InSb3Al4N8 (R3m)

InSb3Al4N8 was built from InGa3Al4P8 (R3m; itself made from GaP by substitution) by replacing P by N, then replacing Ga by Sb.

Method
The geometry is from r2SCAN (VASP, 520 eV cutoff) under symmetry constraints. Values from PBEsol (VASP) and the machine-learned potential PET-OMat-S follow a separate relaxation.

Computing times, on virtual CPUs of a shared Intel Xeon server
Method | k-points | One run
r2SCAN (VASP) | 10×10×10 | 5.8 min on 12 CPUs
PBEsol (VASP) | 10×10×10 | 3.6 min on 8 CPUs
mTASK (VASP) | 10×10×10 | 32 min on 8 CPUs
PET-OMat-S | n/a | under 1 s on 1 CPU
One run is the wall time to compute the 16-atom cell from scratch, at fixed geometry with those k-points, plus any analysis of its bands, orbitals and charges, which differs between methods.

An atom moved by 1.3 Å as the cell relaxed, so its bonds may not be those that it was built with. A machine-learned potential finds that this structure, once disturbed, distorts and gains at least 34 meV per atom. The density of states is a broadened average over interpolated bands, and can be 20% or more from the value at the Fermi level itself.

Structure
The crystal is trigonal (R3m). Its primitive cell in POSCAR format:
InSb3Al4N8
1.0
1.6024 2.7754 0
-1.6024 2.7754 0
0 -1.8503 25.6753
Al N Sb In
4 8 3 1
Direct
0.3626 0.3626 0.0878
0.5112 0.5112 0.5336
0.2584 0.2584 0.7752
0.624 0.624 0.872
0.0223 0.0223 0.067
0.3872 0.3872 0.1617
0.7801 0.7801 0.3403
0.1746 0.1746 0.5237
0.5375 0.5375 0.6124
0.9184 0.9184 0.7552
0.2833 0.2833 0.8499
0.6484 0.6484 0.9451
0.7362 0.7362 0.2086
0.1269 0.1269 0.3807
0.8853 0.8853 0.6559
0.9936 0.9936 0.9808

Properties
Property | r2SCAN | PBEsol | PET-OMat-S
Formation energy (eV/atom) | −0.432 | −0.377 | −0.320
Volume per atom (Å³) | 14.27 | 13.92 | 14.72
Density of states within 0.4 eV of E_F (states/eV per atom) | 0.23 | 0.25 | n/a

It has no band gap in r2SCAN, and the states at the Fermi level are mainly N p.

Stability
At 0 K, PET-OMat-S finds it unstable, with imaginary vibration at the zone centre (down to 32i cm⁻¹).